Relaxed structures: Li4Fe3NiO8

Biaxial strain was applied to Li4Fe3NiO8 in the (0001) plane. Positive strain is tensile. Indices refer to the conventional cell of the ordered crystal (R-3m). On the cubic axes of the simpler crystal in which Li and Fe aren't told apart, (0001) is of the type {111}. The atoms and the rest of the lattice relaxed, so that the only stress is the imposed one.

Li4Fe3NiO8 (R-3m), spin-polarized, relaxed in PBEsol (VASP):
{"group": "R-3m", "cell": {"a": 5.639, "c": 14.075}, "sites": [["Fe", "9e", 0, 0.5, 0], ["Li", "3b", 0, 0, 0.5], ["Li", "9d", 0, 0.5, 0.5], ["Ni", "3a", 0, 0, 0], ["O", "6c", 0, 0, 0.259], ["O", "18h", 0.0114, 0.5057, 0.2584]]}

Li4Fe3NiO8 (R-3m), -1.2% biaxial strain in the (0001) plane, spin-polarized, relaxed in PBEsol (VASP):
{"group": "R-3m", "cell": {"a": 5.57, "c": 14.191}, "sites": [["Fe", "9e", 0, 0.5, 0], ["Li", "3b", 0, 0, 0.5], ["Li", "9d", 0, 0.5, 0.5], ["Ni", "3a", 0, 0, 0], ["O", "6c", 0, 0, 0.2584], ["O", "18h", 0.0099, 0.5049, 0.2579]]}

Li4Fe3NiO8 (R-3m), -2.4% biaxial strain in the (0001) plane, spin-polarized, relaxed in PBEsol (VASP):
{"group": "R-3m", "cell": {"a": 5.503, "c": 14.317}, "sites": [["Fe", "9e", 0, 0.5, 0], ["Li", "3b", 0, 0, 0.5], ["Li", "9d", 0, 0.5, 0.5], ["Ni", "3a", 0, 0, 0], ["O", "6c", 0, 0, 0.2579], ["O", "18h", 0.0095, 0.5047, 0.2573]]}

Li4Fe3NiO8 (R-3m), -3.6% biaxial strain in the (0001) plane, spin-polarized, relaxed in PBEsol (VASP):
{"group": "R-3m", "cell": {"a": 5.435, "c": 14.444}, "sites": [["Fe", "9e", 0, 0.5, 0], ["Li", "3b", 0, 0, 0.5], ["Li", "9d", 0, 0.5, 0.5], ["Ni", "3a", 0, 0, 0], ["O", "6c", 0, 0, 0.2575], ["O", "18h", 0.009, 0.5045, 0.2567]]}

Li4Fe3NiO8 (R-3m), -3.6% biaxial strain in the (0001) plane, other dimensions held, spin-polarized, relaxed in PBEsol (VASP):
{"group": "R-3m", "cell": {"a": 5.435, "c": 14.076}, "sites": [["Fe", "9e", 0, 0.5, 0], ["Li", "3b", 0, 0, 0.5], ["Li", "9d", 0, 0.5, 0.5], ["Ni", "3a", 0, 0, 0], ["O", "6c", 0, 0, 0.2562], ["O", "18h", 0.0079, 0.5039, 0.2559]]}
